Computed properties of NbTa2Ru3 (Cmmm)

This crystal was built from WMo5 (Cmmm) by replacing W by Nb, then replacing Mo by Ta, then replacing 60% of the Ta by Ru in an ordered pattern.

How was it computed?
Our DFT code relaxed the cell in r2SCAN, with our DFT code's soft PAW datasets, plane waves to 500 eV, Gaussian smearing of 0.1 eV. A copy was also relaxed with the hybrid HSE06 (our DFT code) and PBEsol (our DFT code).

Computing times, on virtual CPUs of a shared AMD EPYC server
Method | k-points | One run
r2SCAN (our DFT code) | 11×8×11 | 82 s on 1 CPU
r2SCAN (VASP) | 11×8×11 | not given
PBEsol (our DFT code) | 11×8×11 | 54 s on 1 CPU
r2SCAN+rVV10 (our DFT code) | 11×8×11 | 60 s on 1 CPU
HSE06 (our DFT code) | 9×7×9 | 45 s on 8 CPUs
One run is the wall time to compute the 6-atom cell from scratch, at fixed geometry with those k-points, plus any analysis of its bands, orbitals and charges, which differs between methods.

HSE06 tends to make a metal's bands too wide and its moments too large, so a GGA is often nearer to measurement. The density of states is a broadened average over interpolated bands, and can be 20% or more from the value at the Fermi level itself.

Where are the atoms?
The crystal is orthorhombic (Cmmm). Its primitive cell in POSCAR format:
NbTa2Ru3
1.0
3.133 0 0
0 0 4.4264
1.5665 -6.8772 0
Ru Ta Nb
3 2 1
Direct
0.5 0.5 0
0.3453 0 0.3094
0.6547 0 0.6906
0.1672 0.5 0.6656
0.8328 0.5 0.3344
0 0 0

What is known of its stability?
At 0 K, r2SCAN finds no imaginary vibration at the zone centre, though the machine-learned potential SevenNet-l3i5 finds a vibration that is very soft or unstable.

What does the calculation predict?
Property | Method and value
Formation energy (eV/atom) | r2SCAN gives −0.247, HSE06 gives −0.376, PBEsol gives −0.176
Volume per atom (Å³) | r2SCAN gives 15.90, HSE06 gives 15.82, PBEsol gives 15.61
Bulk modulus (GPa) | HSE06 gives 244, PBEsol gives 250
Density of states within 0.4 eV of E_F (states/eV per atom) | r2SCAN gives 0.85, HSE06 gives 0.51, PBEsol gives 0.96
Shear modulus (GPa) | HSE06 gives 102, PBEsol gives 70
Debye temperature from elasticity (K) | HSE06 gives 368, PBEsol gives 308

It has no band gap in r2SCAN, and the states at the Fermi level are mainly Ru d and Ta d. It has none in HSE06 either.